Relaxed structures: V4NiGaC2

In V4NiGaC2, every V atom was replaced by Cr or Mo. Each began in the structure of V4NiGaC2, and the atoms and the lattice relaxed within its symmetry.

V4NiGaC2 (P-6m2), relaxed in PBEsol (VASP):
{"group": "P-6m2", "cell": {"a": 2.866, "c": 12.484}, "sites": [["C", "2i", "2/3", "1/3", 0.2422], ["Ga", "1d", "1/3", "2/3", 0.5], ["Ni", "1a", 0, 0, 0], ["V", "2g", 0, 0, 0.3316], ["V", "2h", "1/3", "2/3", 0.1531]]}

V4NiGaC2 (P-6m2), relaxed in rSCAN (VASP):
{"group": "P-6m2", "cell": {"a": 2.882, "c": 12.508}, "sites": [["C", "2i", "2/3", "1/3", 0.242], ["Ga", "1d", "1/3", "2/3", 0.5], ["Ni", "1a", 0, 0, 0], ["V", "2g", 0, 0, 0.3317], ["V", "2h", "1/3", "2/3", 0.1524]]}

V4NiGaC2 (P-6m2), relaxed in mBEEF (VASP):
{"group": "P-6m2", "cell": {"a": 2.875, "c": 12.494}, "sites": [["C", "2i", "2/3", "1/3", 0.2408], ["Ga", "1d", "1/3", "2/3", 0.5], ["Ni", "1a", 0, 0, 0], ["V", "2g", 0, 0, 0.3314], ["V", "2h", "1/3", "2/3", 0.1503]]}

Cr4NiGaC2 (P-6m2), relaxed in PBEsol (VASP):
{"group": "P-6m2", "cell": {"a": 2.802, "c": 12.212}, "sites": [["C", "2i", "2/3", "1/3", 0.2445], ["Cr", "2g", 0, 0, 0.3306], ["Cr", "2h", "1/3", "2/3", 0.1584], ["Ga", "1d", "1/3", "2/3", 0.5], ["Ni", "1a", 0, 0, 0]]}

Cr4NiGaC2 (P-6m2), relaxed in rSCAN (VASP):
{"group": "P-6m2", "cell": {"a": 2.822, "c": 12.212}, "sites": [["C", "2i", "2/3", "1/3", 0.2442], ["Cr", "2g", 0, 0, 0.3307], ["Cr", "2h", "1/3", "2/3", 0.158], ["Ga", "1d", "1/3", "2/3", 0.5], ["Ni", "1a", 0, 0, 0]]}

Mo4NiGaC2 (P-6m2), relaxed in PBEsol (VASP):
{"group": "P-6m2", "cell": {"a": 3.044, "c": 12.645}, "sites": [["C", "2i", "2/3", "1/3", 0.2415], ["Ga", "1d", "1/3", "2/3", 0.5], ["Mo", "2g", 0, 0, 0.3313], ["Mo", "2h", "1/3", "2/3", 0.1517], ["Ni", "1a", 0, 0, 0]]}

Mo4NiGaC2 (P-6m2), relaxed in rSCAN (VASP):
{"group": "P-6m2", "cell": {"a": 3.064, "c": 12.641}, "sites": [["C", "2i", "2/3", "1/3", 0.2412], ["Ga", "1d", "1/3", "2/3", 0.5], ["Mo", "2g", 0, 0, 0.3311], ["Mo", "2h", "1/3", "2/3", 0.1512], ["Ni", "1a", 0, 0, 0]]}

Mo4NiGaC2 (P-6m2), relaxed in mBEEF (VASP):
{"group": "P-6m2", "cell": {"a": 3.048, "c": 12.617}, "sites": [["C", "2i", "2/3", "1/3", 0.2412], ["Ga", "1d", "1/3", "2/3", 0.5], ["Mo", "2g", 0, 0, 0.3309], ["Mo", "2h", "1/3", "2/3", 0.1516], ["Ni", "1a", 0, 0, 0]]}

Mo4NiGaC2 (P-6m2), held on the lattice of V4NiGaC2, relaxed in r2SCAN (VASP):
{"group": "P-6m2", "cell": {"a": 2.883, "c": 12.545}, "sites": [["C", "2i", "2/3", "1/3", 0.2448], ["Ga", "1d", "1/3", "2/3", 0.5], ["Mo", "2g", 0, 0, 0.3402], ["Mo", "2h", "1/3", "2/3", 0.1499], ["Ni", "1a", 0, 0, 0]]}

Mo4NiGaC2 (P-6m2), held on the lattice of V4NiGaC2, relaxed in PBEsol (VASP):
{"group": "P-6m2", "cell": {"a": 2.866, "c": 12.483}, "sites": [["C", "2i", "2/3", "1/3", 0.2449], ["Ga", "1d", "1/3", "2/3", 0.5], ["Mo", "2g", 0, 0, 0.3402], ["Mo", "2h", "1/3", "2/3", 0.15], ["Ni", "1a", 0, 0, 0]]}

Mo4NiGaC2 (P-6m2), held on the lattice of V4NiGaC2, relaxed in rSCAN (VASP):
{"group": "P-6m2", "cell": {"a": 2.882, "c": 12.511}, "sites": [["C", "2i", "2/3", "1/3", 0.2447], ["Ga", "1d", "1/3", "2/3", 0.5], ["Mo", "2g", 0, 0, 0.3398], ["Mo", "2h", "1/3", "2/3", 0.15], ["Ni", "1a", 0, 0, 0]]}
